Relaxed structures: SnSiGe2

The Si and Sn atoms of SnSiGe2 were arranged in different patterns on the sites that they share. All patterns used one cell of 12 atoms with 6 of these sites, and the atoms and the lattice relaxed.

SnSiGe2 (P3m1), P3m1 order with 33% unlike pairs, relaxed in PBEsol (VASP):
{"group": "P3m1", "cell": {"a": 4.122, "c": 20.204}, "sites": [["Ge", "1a", 0, 0, 0.3779], ["Ge", "1a", 0, 0, 0.8647], ["Ge", "1b", "1/3", "2/3", 0.0443], ["Ge", "1b", "1/3", "2/3", 0.5566], ["Ge", "1c", "2/3", "1/3", 0.1977], ["Ge", "1c", "2/3", "1/3", 0.7103], ["Si", "1b", "1/3", "2/3", 0.1624], ["Si", "1b", "1/3", "2/3", 0.6747], ["Si", "1c", "2/3", "1/3", 0.8294], ["Sn", "1a", 0, 0, 0.5076], ["Sn", "1a", 0, 0, 0.9955], ["Sn", "1c", "2/3", "1/3", 0.3287]]}

SnSiGe2 (P3m1), P3m1 order with 17% unlike pairs, relaxed in PBEsol (VASP):
{"group": "P3m1", "cell": {"a": 4.123, "c": 20.211}, "sites": [["Ge", "1a", 0, 0, 0.3657], ["Ge", "1a", 0, 0, 0.877], ["Ge", "1b", "1/3", "2/3", 0.0312], ["Ge", "1b", "1/3", "2/3", 0.5446], ["Ge", "1c", "2/3", "1/3", 0.1857], ["Ge", "1c", "2/3", "1/3", 0.7232], ["Si", "1a", 0, 0, 0.996], ["Si", "1b", "1/3", "2/3", 0.1503], ["Si", "1c", "2/3", "1/3", 0.8414], ["Sn", "1a", 0, 0, 0.4955], ["Sn", "1b", "1/3", "2/3", 0.6743], ["Sn", "1c", "2/3", "1/3", 0.3167]]}
